AuPd4In (P3m1)

AuPd4In was derived from AuAg4In (P3m1; itself made from Ag by substitution) by replacing Ag by Pd.

How was it computed?
r2SCAN: meta-GGA DFT (our DFT code), gave the structure
HSE06: hybrid DFT (our DFT code), relaxed for itself

Computing times, on virtual CPUs of a shared AMD EPYC server
Method | k-points | One run
r2SCAN (our DFT code) | 15×15×3 | 74 s on 1 CPU
r2SCAN+SOC (our DFT code) | 15×15×3 | 87 s on 2 CPUs
OFR2 (VASP) | 15×15×3 | not given
HSE06 (our DFT code) | 12×12×3 | 54 s on 6 CPUs
One run is the wall time to compute the 6-atom cell from scratch, at fixed geometry with those k-points, plus any analysis of its bands, orbitals and charges, which differs between methods.

The plasma energy is the unscreened one, from the bands' slopes on the Fermi surface, which was sampled on a fine grid of its own, and not on the k-mesh. It is not the plasmon's energy, which is shifted by transitions between bands. Among metals that have been measured, Drude fits to optical data mostly come within 10% of such values for simple and noble metals. They are up to about 40% lower for transition metals and their compounds, and lower still for strongly correlated ones. The mean over directions is a root mean square. Spin-orbit coupling can matter with Au: in tests on metals with 5d elements, it lowered the plasma energy by 5% typically and 17% at most. The resistivity is only the part that phonons cause in a perfect, ordered crystal, by the Boltzmann equation with harmonic phonons and no thermal expansion. In tests, half of 74 compounds measured 1.1 to 2 times r2SCAN's value, or 1.2 to 2.1 times PBEsol's, in part from their defects. A quarter measured more, carbides often several times as much, and a few about a third less than was computed. Spin-orbit coupling is left out, and can matter with Au: in tests with Ta, W, Re, Ir and Pt, leaving it out put the resistivity 4 to 36% low. The mean over directions is the inverse of the mean conductivity, and is near a polycrystal's value. HSE06 tends to make a metal's bands too wide and its moments too large, so a GGA is often nearer to measurement.

What does the calculation predict?
Property | r2SCAN | HSE06
Formation energy (eV/atom) | −0.110 | −0.177
Volume per atom (Å³) | 16.41 | 16.49
Resistivity from phonons at 300 K (mean over directions), in μΩ cm | 19.9 | n/a
Drude plasma energy (mean over directions), in eV | 4.53 | n/a

It has no band gap in r2SCAN, and the states at the Fermi level are mainly Pd d. It has none in HSE06 either.

What is known of its stability?
At 0 K, r2SCAN finds no imaginary vibration in a supercell of 300 atoms.

Where are the atoms?
The crystal is trigonal (P3m1). Its primitive cell in fractional coordinates:
a, b, c = 2.93, 2.93, 13.242 Å; α, β, γ = 90°, 90°, 120°
Pd 0.6667 0.3333 0.0875
Pd 0 0 0.2516
Pd 0.6667 0.3333 0.4192
Pd 0.6667 0.3333 0.7433
In 0 0 0.5809
Au 0 0 0.9174